Orthorhombic Sr2InPS6 from first principles

Sr2InPS6 was derived from Sr2InVS6 (Pmm2; itself made from BaTiO3 by substitution) by replacing V by P.

Method
The geometry is from PBEsol (420 eV cutoff) under symmetry constraints. Values from the machine-learned potential PET-OMat-S follow a separate relaxation.

Computing times, on virtual CPUs of a shared Intel Xeon (Granite Rapids) server
Method | k-points | One run
PBEsol | 8×4×5 | 48 s on 1 CPU
PET-OMat-S | n/a | under 1 s on 1 CPU
One run is the wall time to compute the 10-atom cell from scratch, at fixed geometry with those k-points, plus any analysis of its bands, orbitals and charges, which differs between methods.

A machine-learned potential finds that this structure, once disturbed, distorts and gains at least 142 meV per atom. The density of states is a broadened average over interpolated bands, and can be 20% or more from the value at the Fermi level itself. The formation energy's elemental references include orthorhombic P and the S8 molecule.

Structure
The crystal is orthorhombic, Pmm2 (No. 25), with a = 4.360 Å, b = 8.536 Å, c = 6.317 Å. Its sites are S 1c (1/2, 0, 0.732), 2g (0, 0.197, 0.030), 1a (0, 0, 0.474), 1d (1/2, 1/2, 0.062), 1b (0, 1/2, 0.490); P 1a (0, 0, 0.837); Sr 2h (1/2, 0.245, 0.376); In 1b (0, 1/2, 0.873).

Properties
Method | Formation energy (eV/atom) | Volume per atom (Å³) | Density of states at E_F (states/eV per atom)
PBEsol | −0.994 | 23.51 | 0.02
PET-OMat-S | −0.932 | 24.69 | n/a

It has no band gap in PBEsol.

Stability
At 0 K, PET-OMat-S finds it unstable, with imaginary vibration at the zone centre (down to 205i cm⁻¹).